Au2ZnSnS4 (I-4)

Au2ZnSnS4 was derived from Cu2ZnSnS4 (I-4) by replacing Cu by Au.

The geometry is from r2SCAN (VASP, 520 eV cutoff) under symmetry constraints. Values from PBEsol (GPAW) and the machine-learned potential SevenNet-0 follow a separate relaxation.

Computing times, on virtual CPUs of a shared server
Method | k-points | One run
r2SCAN (VASP) | 7×7×7 | not given
r2SCAN (GPAW) | 7×7×7 | 6.5 min on 8 CPUs
PBEsol (GPAW) | 7×7×7 | 4.2 min on 2 CPUs
r2SCAN+rVV10 (VASP) | 7×7×7 | not given
SevenNet-0 | n/a | under 1 s on 1 CPU
One run is the wall time to compute the 8-atom cell from scratch, at fixed geometry with those k-points, plus any analysis of its bands, orbitals and charges, which differs between methods.

A machine-learned potential finds that this structure, once disturbed, distorts and gains at least 35 meV per atom. The formation energy's elemental references include the S8 molecule.

The crystal is tetragonal, I-4 (No. 82), with a = 5.717 Å, c = 11.031 Å. Its sites are S 8g (0.243, 0.267, 0.1289); Au 2a (0, 0, 0), 2d (1/2, 0, 1/4); Zn 2c (0, 1/2, 1/4); Sn 2b (0, 0, 1/2). Zn has 4 S at 2.34 Å; Sn has 4 S at 2.44 Å; Au has 4 S at 2.51 Å.

At 0 K, SevenNet-0 finds it unstable, with imaginary vibration at the zone centre (down to 48i cm⁻¹).

Property | Method and value
Formation energy (eV/atom) | r2SCAN gives −0.323, PBEsol gives −0.269, SevenNet-0 gives −0.248
Volume per atom (Å³) | r2SCAN gives 22.54, PBEsol gives 22.18, SevenNet-0 gives 24.08

It has no band gap in r2SCAN.